In2Al6AsPSb6 (Cm)

In2Al6AsPSb6 was built from InAl3AsSb3 (Pm; itself made from AlSb by substitution) by replacing 50% of the As by P in an ordered pattern.

The geometry is from HSE06 (VASP, 450 eV cutoff) under symmetry constraints. Values from r2SCAN (VASP) and the machine-learned potential SevenNet-0 follow a separate relaxation.

Computing times, on virtual CPUs of a shared AMD EPYC server
Method | k-points | One run
HSE06 (VASP) | 2×2×2 | 4.5 min on 12 CPUs
r2SCAN (VASP) | 4×4×4 | 3.5 min on 8 CPUs
mBJ (VASP) | 4×4×4 | 9.5 min on 2 CPUs
SCAN+rVV10 (VASP) | 4×4×4 | 19 min on 2 CPUs
M06 (VASP) | 3×3×3 | 68 min on 16 CPUs
SevenNet-0 | n/a | under 1 s on 1 CPU
One run is the wall time to compute the 16-atom cell from scratch, at fixed geometry with those k-points, plus any analysis of its bands, orbitals and charges, which differs between methods. Semilocal runs correct the energies, forces and stresses of HSE06 (VASP) for a coarse k-mesh, and a single run's time leaves them out.

Spin-orbit coupling is left out of the properties listed below, though the crystal holds Sb. The formation energy's elemental references include orthorhombic P. The HSE06 k-mesh is coarse, which can put its gap about 0.05 eV off.

Monoclinic, Cm (No. 8), with a = 14.969 Å, b = 8.626 Å, c = 8.668 Å, β = 125.1°
Al 4b (0.2496, 0.250, 0.998), 4b (0.2614, 0.245, 0.511), 2a (0.9955, 0, 0.507), 2a (0.4927, 0, 0.509)
P 2a (0.3705, 0, 0.612)
As 2a (0.8696, 0, 0.610)
In 2a (0.4930, 0, 0.979), 2a (0.9945, 0, 0.984)
Sb 4b (0.1249, 0.250, 0.624), 4b (0.1340, 1/4, 0.135), 2a (0.8722, 0, 0.132), 2a (0.3723, 0, 0.132)

At 0 K, SevenNet-0 finds no imaginary vibration at the zone centre.

Property | HSE06 | r2SCAN | SevenNet-0
Band gap (eV) | 0.80 | 0.51 | n/a
Formation energy (eV/atom) | −0.298 | −0.287 | −0.210
Volume per atom (Å³) | 28.61 | 28.75 | 29.39
Bulk modulus (GPa) | n/a | n/a | 50
Harmonic-mean electron mass (m_e) | n/a | 0.124 | n/a
Harmonic-mean hole mass (m_e) | n/a | 0.17 | n/a

In HSE06 the gap is direct in this ordered cell; the valence edge is mainly Sb p. M06 typically makes a semiconductor's gap 0.5 eV too wide. The hybrid M06 in the program VASP disagrees on the band gap, giving 1.20 eV. PBEsol in the program VASP disagrees on the band gap, giving 0.15 eV.